Relaxed structures: Mg2Y

In Mg2Y, one Y atom in 8 was replaced by Zr, Lu or Ta. All runs used one cell of 24 atoms, in which the atoms and the lattice relaxed.

Mg2Y (I41/amd), relaxed in r2SCAN:
{"group": "I4_1/amd", "origin": 2, "cell": {"a": 4.784, "c": 27.527}, "sites": [["Mg", "8e", 0, 0.25, 0.1232], ["Mg", "8e", 0, 0.25, 0.2939], ["Y", "8e", 0, 0.25, 0.7935]]}

Mg2Y (I41/amd), relaxed in PBEsol:
{"group": "I4_1/amd", "origin": 2, "cell": {"a": 4.722, "c": 27.504}, "sites": [["Mg", "8e", 0, 0.25, 0.1234], ["Mg", "8e", 0, 0.25, 0.2931], ["Y", "8e", 0, 0.25, 0.7932]]}

Mg2Y (I41/amd), relaxed in HSE06:
{"group": "I4_1/amd", "origin": 2, "cell": {"a": 4.805, "c": 27.476}, "sites": [["Mg", "8e", 0, 0.25, 0.1233], ["Mg", "8e", 0, 0.25, 0.2929], ["Y", "8e", 0, 0.25, 0.7941]]}

Zr substituting for Y in Mg2Y (I41/amd), 1 in 8, relaxed in r2SCAN:
24
Lattice="-4.7129 4.798 0 -4.7122 -4.7973 0 -2.3561 -2.3986 13.6473" pbc="T T T"
Y -4.712 -4.797 2.094
Mg -2.356 -2.399 2.135
Mg -7.069 -2.398 2.179
Y -4.713 0 2.242
Y -4.675 -2.416 4.591
Mg -7.078 -0.021 4.601
Mg -2.347 0.021 4.601
Y -4.75 2.417 4.591
Mg -4.712 -4.797 6.829
Mg -4.713 0 6.801
Mg -7.069 -2.398 6.863
Mg -2.356 -2.399 6.949
Y -9.369 -2.401 9.127
Y -4.769 -2.395 9.127
Mg -7.068 -4.773 9.162
Mg -7.07 -0.023 9.162
Mg -4.712 -4.797 11.443
Zr -7.069 -2.398 11.394
Mg -4.713 0 11.442
Y -2.356 -2.399 11.479
Mg -9.334 -2.403 13.515
Mg -4.803 -2.394 13.515
Mg -7.075 -4.717 13.61
Mg -7.063 -0.08 13.61

Zr substituting for Y in Mg2Y (I41/amd), 1 in 8, relaxed in PBEsol:
24
Lattice="-4.6413 4.7452 0 -4.6405 -4.7444 0 -2.3202 -2.3722 13.6426" pbc="T T T"
Y -4.64 -4.744 2.102
Mg -6.961 -2.372 2.198
Mg -2.32 -2.372 2.157
Y -4.641 0 2.257
Y -4.602 -2.39 4.58
Mg -6.971 -0.022 4.582
Mg -2.311 0.023 4.582
Y -4.68 2.391 4.58
Mg -4.64 -4.744 6.83
Mg -4.641 0 6.804
Mg -6.961 -2.372 6.856
Mg -2.32 -2.372 6.945
Y -9.216 -2.374 9.134
Y -4.706 -2.37 9.134
Mg -6.96 -4.73 9.17
Mg -6.962 -0.014 9.17
Mg -4.64 -4.744 11.418
Zr -6.961 -2.372 11.374
Mg -4.641 0 11.419
Y -2.32 -2.372 11.468
Mg -9.189 -2.375 13.515
Mg -4.733 -2.369 13.515
Mg -6.966 -4.665 13.603
Mg -6.956 -0.078 13.603

Zr substituting for Y in Mg2Y (I41/amd), 1 in 8, relaxed in HSE06:
24
Lattice="-4.7281 4.8156 0 -4.7276 -4.8151 0 -2.3638 -2.4076 13.6328" pbc="T T T"
Y -4.728 -4.815 2.07
Mg -7.092 -2.407 2.197
Mg -2.364 -2.408 2.157
Y -4.728 0 2.214
Y -4.695 -2.426 4.6
Mg -7.1 -0.017 4.565
Mg -2.355 0.018 4.565
Y -4.761 2.426 4.6
Mg -4.728 -4.815 6.827
Mg -4.728 0 6.796
Mg -7.092 -2.407 6.852
Mg -2.364 -2.408 6.94
Y -9.401 -2.41 9.108
Y -4.782 -2.404 9.108
Mg -7.09 -4.783 9.194
Mg -7.093 -0.031 9.194
Mg -4.728 -4.815 11.414
Zr -7.092 -2.407 11.395
Mg -4.728 0 11.415
Y -2.364 -2.408 11.487
Mg -9.366 -2.411 13.496
Mg -4.817 -2.404 13.496
Mg -7.097 -4.735 13.585
Mg -7.087 -0.079 13.585

Lu substituting for Y in Mg2Y (I41/amd), 1 in 8, relaxed in r2SCAN:
24
Lattice="-4.7526 4.7932 0 -4.7528 -4.7934 0 -2.3764 -2.3967 13.7338" pbc="T T T"
Mg -4.753 -2.377 0.029
Mg -4.752 2.377 0.029
Y -4.753 -4.793 2.197
Mg -7.129 -2.397 2.218
Mg -2.376 -2.397 2.206
Y -4.753 0 2.242
Y -4.741 -2.404 4.625
Mg -7.131 -0.004 4.634
Mg -2.374 0.004 4.634
Y -4.764 2.404 4.625
Mg -4.753 -4.793 6.839
Mg -4.753 0 6.829
Mg -7.129 -2.397 6.908
Mg -2.376 -2.397 6.936
Mg -7.128 -4.791 9.131
Y -9.485 -2.4 9.127
Y -4.773 -2.393 9.127
Mg -7.13 -0.003 9.131
Mg -4.753 -4.793 11.501
Lu -7.129 -2.397 11.502
Y -2.376 -2.397 11.503
Mg -4.753 0 11.504
Mg -9.482 -2.399 13.663
Mg -4.777 -2.395 13.663

Lu substituting for Y in Mg2Y (I41/amd), 1 in 8, relaxed in PBEsol:
24
Lattice="-4.6867 4.7329 0 -4.687 -4.7331 0 -2.3435 -2.3665 13.7506" pbc="T T T"
Mg -4.69 -2.345 0.027
Mg -4.684 2.345 0.027
Y -4.687 -4.733 2.211
Mg -7.03 -2.367 2.247
Mg -2.343 -2.367 2.233
Y -4.687 0 2.258
Y -4.673 -2.372 4.624
Mg -7.033 -0.005 4.623
Mg -2.341 0.005 4.623
Y -4.7 2.372 4.624
Mg -4.687 -4.733 6.85
Mg -4.687 0 6.844
Mg -7.03 -2.367 6.915
Mg -2.343 -2.367 6.94
Y -9.355 -2.365 9.147
Y -4.705 -2.368 9.147
Mg -7.031 -4.733 9.157
Mg -7.029 -0.001 9.157
Mg -4.687 -4.733 11.493
Lu -7.03 -2.367 11.495
Y -2.343 -2.367 11.508
Mg -4.687 0 11.491
Mg -9.35 -2.369 13.685
Mg -4.71 -2.365 13.685

Lu substituting for Y in Mg2Y (I41/amd), 1 in 8, relaxed in HSE06:
24
Lattice="-4.7449 4.8315 0 -4.7453 -4.8318 0 -2.3726 -2.4159 13.7716" pbc="T T T"
Mg -4.746 -2.405 0.03
Mg -4.744 2.405 0.03
Y -4.745 -4.832 2.198
Mg -7.118 -2.416 2.249
Mg -2.373 -2.416 2.245
Y -4.745 0 2.227
Mg -7.118 -0.001 4.623
Mg -2.372 0.001 4.623
Y -4.738 -2.422 4.655
Y -4.752 2.421 4.655
Mg -4.745 -4.832 6.862
Mg -7.118 -2.416 6.923
Mg -2.373 -2.416 6.949
Mg -4.745 0 6.854
Y -9.469 -2.42 9.132
Y -4.766 -2.412 9.132
Mg -7.117 -4.835 9.175
Mg -7.119 0.003 9.175
Mg -4.745 -4.832 11.502
Y -2.373 -2.416 11.544
Mg -4.745 0 11.506
Lu -7.118 -2.416 11.553
Mg -9.477 -2.416 13.71
Mg -4.758 -2.416 13.71

Ta substituting for Y in Mg2Y (I41/amd), 1 in 8, relaxed in r2SCAN:
24
Lattice="-4.6193 4.8039 0 -4.6153 -4.8 0 -2.3077 -2.4 13.7163" pbc="T T T"
Y -4.615 -4.8 1.995
Mg -2.308 -2.4 2.033
Mg -6.925 -2.398 2.199
Y -4.617 0.002 2.269
Y -4.467 -2.424 4.607
Mg -6.946 -0.095 4.619
Mg -2.289 0.099 4.619
Y -4.767 2.428 4.607
Mg -4.615 -4.8 6.917
Mg -6.925 -2.398 6.855
Mg -4.617 0.002 6.877
Mg -2.308 -2.4 7.08
Y -9.088 -2.397 9.24
Y -4.762 -2.399 9.24
Mg -6.921 -4.769 9.316
Mg -6.929 -0.027 9.316
Mg -4.615 -4.8 11.506
Ta -6.925 -2.398 11.459
Mg -4.617 0.002 11.489
Y -2.308 -2.4 11.563
Mg -9.065 -2.406 13.506
Mg -4.785 -2.39 13.506
Mg -6.947 -4.662 13.605
Mg -6.903 -0.134 13.605

Ta substituting for Y in Mg2Y (I41/amd), 1 in 8, relaxed in PBEsol:
24
Lattice="-4.5185 4.7542 0 -4.514 -4.7498 0 -2.257 -2.3749 13.7945" pbc="T T T"
Y -4.514 -4.75 2.041
Mg -2.257 -2.375 2.039
Mg -6.773 -2.373 2.249
Y -4.516 0.002 2.282
Y -4.307 -2.392 4.622
Mg -6.795 -0.135 4.628
Mg -2.237 0.139 4.628
Y -4.725 2.396 4.622
Mg -6.773 -2.373 6.872
Mg -4.516 0.002 6.926
Mg -4.514 -4.75 6.953
Mg -2.257 -2.375 7.139
Y -8.851 -2.369 9.299
Y -4.695 -2.376 9.299
Mg -6.771 -4.747 9.372
Mg -6.776 0.002 9.372
Ta -6.773 -2.373 11.52
Mg -4.516 0.002 11.534
Mg -4.514 -4.75 11.553
Y -2.257 -2.375 11.609
Mg -8.879 -2.382 13.603
Mg -4.667 -2.363 13.603
Mg -6.797 -4.631 13.68
Mg -6.749 -0.114 13.68

Ta substituting for Y in Mg2Y (I41/amd), 1 in 8, relaxed in HSE06:
24
Lattice="-4.5798 4.8287 0 -4.5764 -4.8252 0 -2.2882 -2.4126 13.8555" pbc="T T T"
Y -4.576 -4.825 2.011
Mg -2.288 -2.413 2.061
Mg -6.866 -2.411 2.265
Y -4.578 0.002 2.27
Mg -6.89 -0.124 4.641
Mg -2.267 0.128 4.641
Y -4.379 -2.43 4.672
Y -4.778 2.433 4.672
Mg -6.866 -2.411 6.901
Mg -4.576 -4.825 7.004
Mg -4.578 0.002 6.969
Mg -2.288 -2.413 7.174
Y -8.988 -2.409 9.329
Y -4.745 -2.412 9.329
Mg -6.859 -4.798 9.444
Mg -6.873 -0.024 9.444
Mg -4.576 -4.825 11.589
Ta -6.866 -2.411 11.586
Mg -4.578 0.002 11.576
Y -2.288 -2.413 11.676
Mg -8.984 -2.419 13.634
Mg -4.749 -2.403 13.634
Mg -6.89 -4.697 13.729
Mg -6.843 -0.125 13.729
